Monoclinic W4Mo3 from first principles

The starting structure is that of W (Im-3m), with 3/7 of the W replaced by Mo in one ordered arrangement.

The geometry is from PBEsol (VASP, 450 eV cutoff) under symmetry constraints. Values from the machine-learned potential PET-OMat-S follow a separate relaxation.

Computing times, on virtual CPUs of a shared server
Method | k-points | One run
PBEsol (VASP) | 9×9×7 | 3.3 min on 4 CPUs
PET-OMat-S | n/a | under 1 s on 1 CPU
One run is the wall time to compute the 7-atom cell from scratch, at fixed geometry with those k-points, plus any analysis of its bands, orbitals and charges, which differs between methods.

The density of states is a broadened average over interpolated bands, and can be 20% or more from the value at the Fermi level itself. The k-mesh alone can make changes of about 3% in the density of states, so its trend here is hardly resolved.

The crystal is monoclinic (C2/m). Its primitive cell in JSON:
{"lattice_angstrom": [[-0.4718, -2.2219, -4.6991], [-0.4718, 2.2219, -4.6991], [5.2184, 0.0, -0.0037]], "species": ["Mo", "Mo", "Mo", "W", "W", "W", "W"], "fractional": [[0.9288, 0.9288, 0.7141], [0.0712, 0.0712, 0.2859], [0.5, 0.5, 0.0], [0.2143, 0.2143, 0.8576], [0.3571, 0.3571, 0.4287], [0.6429, 0.6429, 0.5713], [0.7857, 0.7857, 0.1424]]}

Formation energy (eV/atom): PBEsol gives −0.002, PET-OMat-S gives −0.009
Volume per atom (Å³): PBEsol gives 15.57, PET-OMat-S gives 16.01
Bulk modulus (GPa): PET-OMat-S gives 275
Density of states at E_F (states/eV per atom): PBEsol gives 0.54

It has no band gap in PBEsol, and the states at the Fermi level are mainly W d and Mo d.

At 0 K, PET-OMat-S finds no imaginary vibration in a supercell of 56 atoms.